Crystal record: Ba2Pb2ZrNb3O12 (I4mm)

This crystal was modelled from CaPbSn2O6 (P4/mmm; itself made from PbTiO3 by substitution) by replacing Ca by Ba, then replacing Sn by Nb, then replacing 25% of the Nb by Zr in an ordered pattern.

The geometry is from PBEsol (Quantum ESPRESSO, 40 Ry cutoff) under symmetry constraints. Values from the machine-learned potential MACE-MPA-0 follow a separate relaxation.

Computing times, on virtual CPUs of a shared server
Method | k-points | One run
PBEsol (Quantum ESPRESSO) | 6×6×6 | 5 min on 8 CPUs
MACE-MPA-0 | n/a | under 1 s on 1 CPU
One run is the wall time to compute the 20-atom cell from scratch, at fixed geometry with those k-points, plus any analysis of its bands, orbitals and charges, which differs between methods.

The density of states is a broadened average over interpolated bands, and can be 20% or more from the value at the Fermi level itself.

Property | PBEsol | MACE-MPA-0
Formation energy (eV/atom) | −2.618 | −2.602
Volume per atom (Å³) | 13.63 | 14.42
Density of states within 0.4 eV of E_F (states/eV per atom) | 0.28 | n/a

It has no band gap in PBEsol, and the states at the Fermi level are mainly Nb d.

At 0 K, MACE-MPA-0 finds it unstable, with imaginary vibration at the zone centre (down to 31i cm⁻¹). Its PBEsol energy of mixing from BaPbNb2O6 and BaPbZr2O6 in the P4/mmm structure is +11 meV/atom.

The crystal is tetragonal, I4mm (No. 107), with a = 5.778 Å, c = 16.334 Å. Its sites are O 8c (0.245, 0.245, 0.3737), 2a (0, 0, 0.4990), 2a (0, 0, 0.0028), 8c (1/4, 1/4, 0.1260), 2a (0, 0, 0.7465), 2a (0, 0, 0.2512); Ba 4b (0, 1/2, 0.0012); Zr 2a (0, 0, 0.8733); Nb 2a (0, 0, 0.3743), 2a (0, 0, 0.6244), 2a (0, 0, 0.1270); Pb 4b (0, 1/2, 1/4).